Relaxed structures: Ba3WS6

Hydrostatic pressure was applied to Ba3WS6. The atoms and the lattice relaxed at each pressure.

Ba3WS6 (Fm-3m), at 1.5 GPa, relaxed in r2SCAN (VASP):
{"group": "Fm-3m", "cell": {"a": 10.419}, "sites": [["Ba", "4b", 0, 0, 0.5], ["Ba", "8c", 0.25, 0.25, 0.25], ["S", "24e", 0, 0, 0.2258], ["W", "4a", 0, 0, 0]]}

Ba3WS6 (Fm-3m), at 1.5 GPa, relaxed in PBEsol (VASP):
{"group": "Fm-3m", "cell": {"a": 10.299}, "sites": [["Ba", "4b", 0, 0, 0.5], ["Ba", "8c", 0.25, 0.25, 0.25], ["S", "24e", 0, 0, 0.2271], ["W", "4a", 0, 0, 0]]}

Ba3WS6 (Fm-3m), at 1.5 GPa, relaxed in PBE (CP2K):
{"group": "Fm-3m", "cell": {"a": 10.503}, "sites": [["Ba", "4b", 0, 0, 0.5], ["Ba", "8c", 0.25, 0.25, 0.25], ["S", "24e", 0, 0, 0.2248], ["W", "4a", 0, 0, 0]]}

Ba3WS6 (Fm-3m), at 3 GPa, relaxed in r2SCAN (VASP):
{"group": "Fm-3m", "cell": {"a": 10.336}, "sites": [["Ba", "4b", 0, 0, 0.5], ["Ba", "8c", 0.25, 0.25, 0.25], ["S", "24e", 0, 0, 0.2266], ["W", "4a", 0, 0, 0]]}

Ba3WS6 (Fm-3m), at 3 GPa, relaxed in PBEsol (VASP):
{"group": "Fm-3m", "cell": {"a": 10.218}, "sites": [["Ba", "4b", 0, 0, 0.5], ["Ba", "8c", 0.25, 0.25, 0.25], ["S", "24e", 0, 0, 0.2279], ["W", "4a", 0, 0, 0]]}

Ba3WS6 (Fm-3m), at 3 GPa, relaxed in PBE (CP2K):
{"group": "Fm-3m", "cell": {"a": 10.414}, "sites": [["Ba", "4b", 0, 0, 0.5], ["Ba", "8c", 0.25, 0.25, 0.25], ["S", "24e", 0, 0, 0.2256], ["W", "4a", 0, 0, 0]]}

Ba3WS6 (Fm-3m), at 4.5 GPa, relaxed in r2SCAN (VASP):
{"group": "Fm-3m", "cell": {"a": 10.262}, "sites": [["Ba", "4b", 0, 0, 0.5], ["Ba", "8c", 0.25, 0.25, 0.25], ["S", "24e", 0, 0, 0.2273], ["W", "4a", 0, 0, 0]]}

Ba3WS6 (Fm-3m), at 4.5 GPa, relaxed in PBEsol (VASP):
{"group": "Fm-3m", "cell": {"a": 10.145}, "sites": [["Ba", "4b", 0, 0, 0.5], ["Ba", "8c", 0.25, 0.25, 0.25], ["S", "24e", 0, 0, 0.2286], ["W", "4a", 0, 0, 0]]}

Ba3WS6 (Fm-3m), at 4.5 GPa, relaxed in PBE (GPAW):
{"group": "Fm-3m", "cell": {"a": 10.303}, "sites": [["Ba", "4b", 0, 0, 0.5], ["Ba", "8c", 0.25, 0.25, 0.25], ["S", "24e", 0, 0, 0.2272], ["W", "4a", 0, 0, 0]]}
